Crystal record: LuAgOSe (I41md)

LuAgOSe was modelled from GdAgSSe (I41md; itself made from GdAgSe2 by substitution) by replacing S by O, then replacing Gd by Lu.

How was it computed?
VASP relaxed the cell in PBEsol, with PBE PAW potentials (O, Se, Ag, Lu_3), a 520 eV cutoff, Gaussian smearing of 0.02 eV. That geometry also served for TPSS (VASP). A copy was also relaxed with the machine-learned potential MACE-MPA-0+D3(BJ).

Computing times, on virtual CPUs of a shared server
Method | k-points | One run
PBEsol (VASP) | 7×7×7 | 1.7 min on 4 CPUs
TPSS (VASP) | 7×7×7 | 7.2 min on 2 CPUs
MACE-MPA-0+D3(BJ) | n/a | under 1 s on 1 CPU
One run is the wall time to compute the 8-atom cell from scratch, at fixed geometry with those k-points, plus any analysis of its bands, orbitals and charges, which differs between methods.

A machine-learned potential finds that this structure, once disturbed, distorts and gains at least 214 meV per atom. PBEsol (VASP): With the Lu_3 pseudopotential, Lu's bonds to O and F come out up to about 1% shorter than in all-electron runs with the same functional, and volumes up to 4% smaller.

Where are the atoms?
The crystal is tetragonal (I41md). Its primitive cell in extended XYZ format, in Å:
8
Lattice="-2.6099 2.6099 5.2463 2.6099 -2.6099 5.2463 2.6099 2.6099 -5.2463" pbc="T T T"
O 0 0 2.36
O 0 2.61 4.983
Se 0 0 7.804
Se 2.61 0 5.181
Ag 0 0 4.824
Ag 2.61 0 2.201
Lu 0 0 0.331
Lu 0 2.61 2.954

What is known of its stability?
At 0 K, MACE-MPA-0+D3(BJ) finds it unstable, with imaginary vibration at the zone centre (down to 153i cm⁻¹).

What does the calculation predict?
Band gap (eV): PBEsol gives 0.60, TPSS gives 0.72
Formation energy (eV/atom): PBEsol gives −1.502, MACE-MPA-0+D3(BJ) gives −1.581
Volume per atom (Å³): PBEsol gives 17.87, MACE-MPA-0+D3(BJ) gives 18.10

In PBEsol the gap is indirect; the valence edge is mainly Ag d, O p and Se p.